Relaxed structures: Mg3CdZn2Se6

One point defect at a time was put into Mg3CdZn2Se6: Mg vacancy (site 1 of 3); Cd-on-Zn antisite (site 2 of 2); Se vacancy (site 6 of 6). The perfect cell has 36 atoms. Its lattice was held, and the atoms relaxed.

Mg3CdZn2Se6 (Cm), relaxed in r2SCAN+D3(BJ)-ATM:
{"group": "Cm", "cell": {"a": 15.323, "b": 4.14, "c": 9.866, "beta": 105.13}, "sites": [["Cd", "2a", 0.389, 0, 0.2752], ["Mg", "2a", 0.1145, 0, 0.2203], ["Mg", "2a", 0.2766, 0.5, 0.5609], ["Mg", "2a", 0.4456, 0, 0.8855], ["Se", "2a", 0.0995, 0.5, 0.0656], ["Se", "2a", 0.1478, 0.5, 0.6852], ["Se", "2a", 0.2617, 0, 0.4089], ["Se", "2a", 0.3114, 0, 0.0005], ["Se", "2a", 0.4332, 0.5, 0.7324], ["Se", "2a", 0.4952, 0.5, 0.3594], ["Zn", "2a", 0.0569, 0, 0.6164], ["Zn", "2a", 0.2186, 0.5, 0.9397]]}

A neutral Mg vacancy (site 1 of 3) in Mg3CdZn2Se6 (Cm), 36-atom cell, spin-polarized, relaxed in r2SCAN:
35
Lattice="7.6956 -6.235 0.0352 -7.6956 -6.235 -0.0352 2.6357 0 -9.5505" pbc="T T T"
Se -2.148 -8.313 -9.522
Zn 6.839 -8.313 -8.982
Zn -0.884 -6.262 -8.99
Zn 6.812 -4.13 -8.955
Mg 3.167 -10.445 -8.462
Mg 3.167 -6.181 -8.462
Se -4.753 -6.315 -7.057
Se 2.953 -8.313 -7.021
Se 2.942 -4.077 -7.022
Se -0.505 -2.078 -6.555
Se -0.447 -10.402 -6.55
Se -0.447 -6.224 -6.55
Zn 0.764 -8.313 -5.893
Zn 8.471 -6.273 -5.871
Zn 0.775 -4.119 -5.906
Mg -2.788 -6.269 -5.407
Mg 4.907 -4.122 -5.372
Mg 4.885 -8.313 -5.339
Se -2.966 -8.313 -3.905
Se 4.732 -6.218 -3.902
Se -2.964 -4.174 -3.937
Se -6.677 -6.255 -3.467
Se 1.033 -8.313 -3.431
Se 1.019 -4.137 -3.432
Cd 2.431 -10.409 -2.615
Cd 2.431 -6.218 -2.615
Cd 2.431 -2.078 -2.533
Mg -1.177 -8.313 -2.117
Mg 6.505 -6.276 -2.054
Mg -1.191 -4.116 -2.089
Se -1.358 -10.396 -0.649
Se -1.358 -6.231 -0.649
Se -1.345 -2.078 -0.571
Se 2.909 -6.222 0.011
Se -4.787 -4.17 -0.024

A neutral Mg vacancy (site 1 of 3) in Mg3CdZn2Se6 (Cm), 36-atom cell, spin-polarized, relaxed in PBEsol (doubtful):
35
Lattice="7.6638 -6.2093 0.0304 -7.6638 -6.2093 -0.0304 2.6304 0 -9.5067" pbc="T T T"
Se -2.202 -8.279 -9.439
Zn -0.882 -6.271 -8.962
Zn 6.828 -8.279 -8.947
Zn 6.782 -4.078 -8.932
Mg 3.16 -10.427 -8.404
Mg 3.16 -6.131 -8.404
Se -4.743 -6.379 -7.087
Se 2.92 -3.97 -7.057
Se 2.933 -8.279 -6.987
Se -0.44 -10.362 -6.523
Se -0.44 -6.196 -6.523
Se -0.499 -2.07 -6.518
Zn 0.754 -8.279 -5.867
Zn 8.467 -6.244 -5.867
Zn 0.803 -4.105 -5.897
Mg -2.809 -6.24 -5.411
Mg 4.854 -4.108 -5.38
Mg 4.858 -8.279 -5.305
Se -2.962 -8.279 -3.892
Se 4.71 -6.185 -3.871
Se -2.954 -4.164 -3.902
Se -6.63 -6.24 -3.456
Se 1.046 -8.279 -3.416
Se 1.034 -4.109 -3.425
Cd 2.42 -10.373 -2.598
Cd 2.42 -6.185 -2.598
Cd 2.447 -2.07 -2.492
Mg -1.171 -8.279 -2.106
Mg -1.176 -4.079 -2.057
Mg 6.488 -6.27 -2.027
Se -1.356 -10.355 -0.637
Se -1.356 -6.204 -0.637
Se -1.284 -2.07 -0.485
Se 2.911 -6.192 0.008
Se -4.753 -4.157 -0.022

A neutral Mg vacancy (site 1 of 3) in Mg3CdZn2Se6 (Cm), 36-atom cell, spin-polarized, relaxed in r2SCAN+D3(BJ)-ATM:
35
Lattice="7.6613 -6.2107 0.0375 -7.6613 -6.2107 -0.0375 2.6208 0 -9.5111" pbc="T T T"
Se -2.186 -8.281 -9.456
Se 5.521 -6.199 -9.496
Se -2.141 -4.153 -9.533
Zn -0.891 -6.251 -8.955
Zn 6.817 -8.281 -8.942
Zn 6.77 -4.101 -8.917
Mg 3.149 -10.411 -8.426
Mg 3.149 -6.151 -8.426
Se -4.729 -6.321 -7.058
Se 2.938 -8.281 -6.997
Se 2.932 -4.03 -7.02
Se -0.445 -10.364 -6.522
Se -0.445 -6.198 -6.522
Se -0.506 -2.07 -6.526
Zn 0.758 -8.281 -5.871
Zn 8.444 -6.252 -5.852
Zn 0.783 -4.1 -5.89
Mg -2.785 -6.247 -5.393
Mg 4.876 -4.104 -5.356
Mg 4.857 -8.281 -5.315
Se -2.961 -8.281 -3.888
Se 4.712 -6.192 -3.885
Se -2.949 -4.16 -3.923
Se -6.648 -6.233 -3.459
Se 1.029 -8.281 -3.418
Se 1.014 -4.118 -3.422
Cd 2.42 -10.371 -2.6
Cd 2.42 -6.191 -2.6
Cd 2.42 -2.07 -2.499
Mg -1.173 -8.281 -2.112
Mg -1.186 -4.097 -2.077
Mg 6.476 -6.254 -2.039
Se -1.356 -10.353 -0.646
Se -1.356 -6.209 -0.646
Se -1.31 -2.07 -0.547

A neutral Cd-on-Zn antisite (site 2 of 2) in Mg3CdZn2Se6 (Cm), 36-atom cell, relaxed in r2SCAN:
36
Lattice="7.6956 -6.235 0.0352 -7.6956 -6.235 -0.0352 2.6357 0 -9.5505" pbc="T T T"
Zn 6.805 -8.282 -8.953
Cd -0.915 -6.235 -9.01
Zn 6.805 -4.188 -8.953
Mg 3.128 -10.372 -8.442
Mg 3.205 -6.235 -8.441
Mg 3.128 -2.098 -8.442
Se 2.955 -8.304 -6.975
Se -4.729 -6.235 -7.028
Se 2.955 -4.167 -6.975
Se -0.463 -10.392 -6.555
Se -0.463 -2.078 -6.555
Se -0.456 -6.235 -6.419
Zn 0.76 -8.323 -5.87
Zn 8.45 -6.235 -5.858
Zn 0.76 -4.148 -5.87
Mg 4.923 -8.312 -5.339
Mg -2.795 -6.235 -5.346
Mg 4.923 -4.158 -5.339
Se -2.947 -8.321 -3.916
Se 4.751 -6.235 -3.888
Se -2.947 -4.149 -3.916
Se -6.672 -6.235 -3.47
Se 1.038 -8.313 -3.436
Se 1.038 -4.157 -3.436
Cd 2.432 -10.385 -2.651
Cd 2.432 -2.085 -2.651
Cd 2.44 -6.235 -2.621
Mg -1.154 -8.334 -2.132
Mg 6.518 -6.235 -2.077
Mg -1.154 -4.137 -2.132
Se -1.222 -6.235 -0.702
Se -1.375 -10.393 -0.637
Se -1.375 -2.077 -0.637
Se -4.885 -8.448 -0.066
Se -4.885 -4.022 -0.066
Se 2.913 -6.235 0.005

A neutral Cd-on-Zn antisite (site 2 of 2) in Mg3CdZn2Se6 (Cm), 36-atom cell, relaxed in PBEsol:
36
Lattice="7.6638 -6.2093 0.0304 -7.6638 -6.2093 -0.0304 2.6304 0 -9.5067" pbc="T T T"
Cd -0.909 -6.209 -8.963
Zn 6.78 -8.248 -8.915
Zn 6.78 -4.17 -8.915
Mg 3.125 -10.33 -8.407
Mg 3.201 -6.209 -8.406
Mg 3.125 -2.088 -8.407
Se -4.714 -6.209 -6.989
Se 2.94 -8.269 -6.94
Se 2.94 -4.149 -6.94
Se -0.448 -10.349 -6.527
Se -0.448 -2.069 -6.527
Se -0.442 -6.209 -6.39
Zn 0.76 -8.289 -5.843
Zn 8.419 -6.209 -5.834
Zn 0.76 -4.129 -5.843
Mg 4.91 -8.278 -5.32
Mg -2.779 -6.209 -5.321
Mg 4.91 -4.141 -5.32
Se -2.945 -8.288 -3.892
Se 4.723 -6.209 -3.868
Se -2.945 -4.131 -3.892
Se -6.632 -6.209 -3.452
Se 1.043 -8.277 -3.421
Se 1.043 -4.142 -3.421
Cd 2.42 -10.341 -2.639
Cd 2.43 -6.209 -2.611
Cd 2.42 -2.078 -2.639
Mg -1.149 -8.3 -2.119
Mg 6.496 -6.209 -2.071
Mg -1.149 -4.119 -2.119
Se -1.23 -6.209 -0.691
Se -1.378 -10.351 -0.628
Se -1.378 -2.068 -0.628
Se -4.854 -8.41 -0.069
Se -4.854 -4.009 -0.069
Se 2.908 -6.209 -0.006

A neutral Cd-on-Zn antisite (site 2 of 2) in Mg3CdZn2Se6 (Cm), 36-atom cell, relaxed in r2SCAN+D3(BJ)-ATM:
36
Lattice="7.6613 -6.2107 0.0375 -7.6613 -6.2107 -0.0375 2.6208 0 -9.5111" pbc="T T T"
Cd -0.915 -6.211 -8.975
Zn 6.772 -8.25 -8.914
Zn 6.772 -4.172 -8.914
Mg 3.111 -10.332 -8.407
Mg 3.188 -6.211 -8.406
Mg 3.111 -2.089 -8.407
Se -4.709 -6.211 -7.002
Se 2.94 -8.271 -6.946
Se 2.94 -4.15 -6.946
Se -0.463 -10.351 -6.529
Se -0.463 -2.07 -6.529
Se -0.456 -6.211 -6.393
Zn 0.754 -8.291 -5.847
Zn 8.41 -6.211 -5.832
Zn 0.754 -4.131 -5.847
Mg 4.899 -8.279 -5.317
Mg -2.784 -6.211 -5.327
Mg 4.899 -4.142 -5.317
Se -2.933 -8.289 -3.903
Se 4.729 -6.211 -3.871
Se -2.933 -4.133 -3.903
Se -6.645 -6.211 -3.459
Se 1.031 -8.281 -3.422
Se 1.031 -4.14 -3.422
Cd 2.42 -10.346 -2.638
Cd 2.427 -6.211 -2.606
Cd 2.42 -2.076 -2.638
Mg -1.15 -8.301 -2.123
Mg 6.487 -6.211 -2.067
Mg -1.15 -4.12 -2.123
Se -1.215 -6.211 -0.7
Se -1.368 -10.353 -0.636
Se -1.368 -2.069 -0.636
Se -4.864 -8.416 -0.065
Se -4.864 -4.005 -0.065
Se 2.9 -6.211 0.008

A neutral Se vacancy (site 6 of 6) in Mg3CdZn2Se6 (Cm), 36-atom cell, relaxed in r2SCAN:
35
Lattice="7.6956 -6.235 0.0352 -7.6956 -6.235 -0.0352 2.6357 0 -9.5505" pbc="T T T"
Se 5.466 -6.235 -9.519
Zn -0.239 -6.235 -9.379
Zn 6.782 -8.326 -8.952
Zn 6.782 -4.144 -8.952
Mg 3.268 -10.413 -8.49
Mg 3.268 -2.057 -8.49
Mg 3.095 -6.235 -8.391
Se 2.94 -8.345 -6.981
Se -4.73 -6.235 -7.044
Se 2.94 -4.125 -6.981
Se -0.406 -6.235 -6.724
Se -0.48 -10.39 -6.544
Se -0.48 -2.08 -6.544
Zn 0.705 -8.284 -5.858
Zn 8.446 -6.235 -5.859
Zn 0.705 -4.186 -5.858
Mg -2.716 -6.235 -5.458
Mg 4.92 -8.323 -5.312
Mg 4.92 -4.147 -5.312
Se -2.978 -8.27 -3.913
Se 4.704 -6.235 -3.863
Se -2.978 -4.2 -3.913
Se -6.691 -6.235 -3.468
Se 0.884 -8.274 -3.357
Se 0.884 -4.196 -3.357
Cd 2.371 -10.35 -2.621
Cd 2.394 -6.235 -2.613
Cd 2.371 -2.12 -2.621
Mg 6.506 -6.235 -2.07
Mg -1.347 -8.168 -1.957
Mg -1.347 -4.302 -1.957
Se -1.349 -10.363 -0.611
Se -1.349 -2.107 -0.611
Se -4.669 -8.255 -0.071
Se -4.669 -4.215 -0.071

A neutral Se vacancy (site 6 of 6) in Mg3CdZn2Se6 (Cm), 36-atom cell, relaxed in PBEsol:
35
Lattice="7.6638 -6.2093 0.0304 -7.6638 -6.2093 -0.0304 2.6304 0 -9.5067" pbc="T T T"
Se 5.44 -6.209 -9.478
Zn -0.282 -6.209 -9.3
Zn 6.764 -8.278 -8.918
Zn 6.764 -4.14 -8.918
Mg 3.273 -10.372 -8.459
Mg 3.273 -2.047 -8.459
Mg 3.009 -6.209 -8.412
Se 2.925 -8.306 -6.959
Se -4.709 -6.209 -7.004
Se 2.925 -4.113 -6.959
Se -0.38 -6.209 -6.698
Se -0.464 -10.348 -6.517
Se -0.464 -2.07 -6.517
Zn 0.716 -8.259 -5.826
Zn 8.415 -6.209 -5.836
Zn 0.716 -4.159 -5.826
Mg -2.693 -6.209 -5.428
Mg 4.905 -8.285 -5.294
Mg 4.905 -4.134 -5.294
Se -2.96 -8.236 -3.88
Se -2.96 -4.183 -3.88
Se 4.669 -6.209 -3.84
Se -6.647 -6.209 -3.45
Se 0.881 -8.243 -3.338
Se 0.881 -4.176 -3.338
Cd 2.367 -10.305 -2.621
Cd 2.374 -6.209 -2.598
Cd 2.367 -2.114 -2.621
Mg 6.482 -6.209 -2.068
Mg -1.348 -8.09 -1.906
Mg -1.348 -4.328 -1.906
Se -1.345 -10.315 -0.606
Se -1.345 -2.103 -0.606
Se -4.618 -8.213 -0.082
Se -4.618 -4.205 -0.082

A neutral Se vacancy (site 6 of 6) in Mg3CdZn2Se6 (Cm), 36-atom cell, relaxed in r2SCAN+D3(BJ)-ATM:
35
Lattice="7.6613 -6.2107 0.0375 -7.6613 -6.2107 -0.0375 2.6208 0 -9.5111" pbc="T T T"
Se 5.426 -6.211 -9.473
Zn -0.241 -6.211 -9.331
Zn 6.749 -8.288 -8.915
Zn 6.749 -4.133 -8.915
Mg 3.257 -10.374 -8.457
Mg 3.257 -2.047 -8.457
Mg 3.033 -6.211 -8.384
Se 2.926 -8.31 -6.959
Se -4.708 -6.211 -7.017
Se 2.926 -4.111 -6.959
Se -0.4 -6.211 -6.701
Se -0.48 -10.35 -6.518
Se -0.48 -2.071 -6.518
Zn 0.704 -8.256 -5.832
Zn 8.407 -6.211 -5.833
Zn 0.704 -4.165 -5.832
Mg -2.701 -6.211 -5.439
Mg 4.895 -8.29 -5.292
Mg 4.895 -4.132 -5.292
Se -2.96 -8.237 -3.896
Se -2.96 -4.184 -3.896
Se 4.683 -6.211 -3.847
Se -6.661 -6.211 -3.457
Se 0.873 -8.24 -3.339
Se 0.873 -4.181 -3.339
Cd 2.36 -10.308 -2.612
Cd 2.384 -6.211 -2.598
Cd 2.36 -2.114 -2.612
Mg 6.476 -6.211 -2.06
Mg -1.346 -8.12 -1.933
Mg -1.346 -4.302 -1.933
Se -1.339 -10.321 -0.61
Se -1.339 -2.1 -0.61
Se -4.636 -8.215 -0.073
Se -4.636 -4.206 -0.073
